GaB3N2P2 (R3m)

The starting structure is that of BN (F-43m), with 1/4 of the B replaced by Ga and 1/2 of the N replaced by P in one ordered arrangement.

We optimised the atoms and lattice with plane-wave rev-vdW-DF2 in VASP, keeping the symmetry. We then ran r2SCAN+rVV10 (VASP) on the result.

Computing times, on virtual CPUs of a shared server
Method | k-points | One run
rev-vdW-DF2 (VASP) | 13×13×13 | 3 min on 2 CPUs
r2SCAN+rVV10 (VASP) | 13×13×13 | 6.9 min on 4 CPUs
One run is the wall time to compute the 8-atom cell from scratch, at fixed geometry with those k-points, plus any analysis of its bands, orbitals and charges, which differs between methods.

A machine-learned potential finds that this structure, once disturbed, distorts and gains at least 119 meV per atom. The formation energy's elemental references include orthorhombic P.

{"space_group": "R3m (No. 160, hexagonal axes)", "abc_angstrom": [3.078, 3.078, 30.232], "angles": [90, 90, 120], "sites": [["B", "3a", 0, 0, 0.7526], ["B", "3a", 0, 0, 0.4888], ["B", "3a", 0, 0, 0.2442], ["N", "3a", 0, 0, 0.703], ["N", "3a", 0, 0, 0.4369], ["P", "3a", 0, 0, 0.1795], ["P", "3a", 0, 0, 0.9335], ["Ga", "3a", 0, 0, 0.0115]]}

Ga has 3 N at 1.93 and 1 P at 2.36 Å.

Band gap (eV): rev-vdW-DF2 gives 0.73, r2SCAN+rVV10 gives 0.86
Formation energy (eV/atom): rev-vdW-DF2 gives −0.425
Volume per atom (Å³): rev-vdW-DF2 gives 10.33
Harmonic-mean electron mass (m_e): rev-vdW-DF2 gives 0.512
Harmonic-mean hole mass (m_e): rev-vdW-DF2 gives 0.41

In rev-vdW-DF2 the gap is indirect; the valence edge is mainly P p and B p. The tight-binding model GFN1-xTB disagrees on the harmonic-mean electron mass, giving 0.307 m_e.